MoWO6 (Pmm2)

MoWO6 was modelled from WO3 (P4/nmm) by making a 3 + 3 superlattice of W and Mo (100) planes.

PBE: plane-wave DFT, gave the structure
SevenNet-0: machine-learned potential, relaxed for itself

Computing times, on virtual CPUs of a shared Intel Xeon (Granite Rapids) server
Method | k-points | One run
PBE | 6×4×2 | 3.9 min on 1 CPU
SevenNet-0 | n/a | under 1 s on 1 CPU
One run is the wall time to compute the 24-atom cell from scratch, at fixed geometry with those k-points, plus any analysis of its bands, orbitals and charges, which differs between methods.

A machine-learned potential finds that this structure, once disturbed, distorts and gains at least 9 meV per atom. Spin-orbit coupling is left out of the properties listed below, though the crystal holds W.

Property | Method and value
Band gap (eV) | PBE gives 0.17
Formation energy (eV/atom) | PBE gives −2.043
Volume per atom (Å³) | PBE gives 14.49, SevenNet-0 gives 14.52

The PBE gap is so narrow that the bands may be crossed or inverted.

At 0 K, PBE finds it unstable, with imaginary vibration at the zone centre (down to 527i cm⁻¹).

The crystal is orthorhombic, Pmm2 (No. 25), with a = 5.316 Å, b = 15.933 Å, c = 4.106 Å. Its sites are O 2g (0, 0.3341, 0.497), 1a (0, 0, 0.500), 2h (1/2, 0.1674, 0.500), 1d (1/2, 1/2, 0.502), 4i (0.250, 0.2507, 0.001), 4i (1/4, 0.0836, 0.000), 4i (0.250, 0.4170, 0.000); Mo 2g (0, 0.3340, 0.081), 1d (1/2, 1/2, 0.918); W 1a (0, 0, 0.075), 2h (1/2, 0.1673, 0.924). Mo has 5 O at 1.71 to 1.91 Å; W has 5 O at 1.74 to 1.91 Å.